Relaxed structures: TiPt3SSe7

In TiPt3SSe7, every Ti atom was replaced by V, Zr or Sn. Each began in the structure of TiPt3SSe7, and the atoms and the lattice relaxed within its symmetry.

ZrPt3SSe7 (P3m1), held on the lattice of TiPt3SSe7, relaxed in PBE+D3(BJ):
{"group": "P3m1", "cell": {"a": 3.698, "c": 20.397}, "sites": [["Pt", "1c", "2/3", "1/3", 0.2372], ["Pt", "1c", "2/3", "1/3", 0.7621], ["Pt", "1c", "2/3", "1/3", 0.9996], ["S", "1a", 0, 0, 0.5743], ["Se", "1a", 0, 0, 0.0638], ["Se", "1a", 0, 0, 0.3018], ["Se", "1a", 0, 0, 0.8258], ["Se", "1b", "1/3", "2/3", 0.1733], ["Se", "1b", "1/3", "2/3", 0.4244], ["Se", "1b", "1/3", "2/3", 0.6975], ["Se", "1b", "1/3", "2/3", 0.9354], ["Zr", "1c", "2/3", "1/3", 0.5048]]}
